Crystal record: In3Al3AsSb5 (Pmm2)

The starting structure is that of InAlSb2 (P-4m2), with 1/6 of the Sb replaced by As in one ordered arrangement.

Method
Structure relaxed by r2SCAN in our DFT code. Also run on that structure: the hybrid HSE06@PBE (GPAW). Relaxed separately: PBEsol (our DFT code) and the machine-learned potential MACE-MPA-0+D3(BJ).

Computing times, on virtual CPUs of a shared Intel Xeon (Granite Rapids) server
Method | k-points | One run
r2SCAN (our DFT code) | 6×6×2 | 3.7 min on 2 CPUs
r2SCAN (VASP) | 6×6×2 | not given
PBEsol (our DFT code) | 6×6×2 | 4.1 min on 1 CPU
r2SCAN+D3(BJ)-ATM (our DFT code) | 6×6×2 | 5.2 min on 1 CPU
HSE06@PBE (GPAW) | 4×4×1 | not given
MACE-MPA-0+D3(BJ) | n/a | under 1 s on 1 CPU
One run is the wall time to compute the 12-atom cell from scratch, at fixed geometry with those k-points, plus any analysis of its bands, orbitals and charges, which differs between methods.

Structure
The crystal is orthorhombic (Pmm2). Its primitive cell in extended XYZ format, in Å:
12
Lattice="-4.4358 0 0 0 -4.4509 0 0 0 18.8309" pbc="T T T"
Al 0 0 18.652
Al 0 0 6.234
Al 0 0 12.671
As -2.218 0 17.39
In -2.218 -2.225 3.018
In -2.218 -2.225 9.453
In -2.218 -2.225 15.887
Sb 0 -2.225 1.304
Sb -2.218 0 4.73
Sb 0 -2.225 7.732
Sb -2.218 0 11.165
Sb 0 -2.225 14.166

Properties
Property | Method and value
Band gap (eV) | r2SCAN gives 0.78, HSE06@PBE gives 0.93, PBEsol gives 0.36
Formation energy (eV/atom) | r2SCAN gives −0.273, PBEsol gives −0.111, MACE-MPA-0+D3(BJ) gives −0.087
Volume per atom (Å³) | r2SCAN gives 30.98, PBEsol gives 30.59, MACE-MPA-0+D3(BJ) gives 30.53
Bulk modulus (GPa) | MACE-MPA-0+D3(BJ) gives 54
Harmonic-mean electron mass (m_e) | PBEsol gives 0.037
Harmonic-mean hole mass (m_e) | r2SCAN gives 0.13, PBEsol gives 0.08

In r2SCAN the gap is direct; the valence edge is mainly Sb p.

Stability
At 0 K, MACE-MPA-0+D3(BJ) finds no imaginary vibration in a supercell of 48 atoms.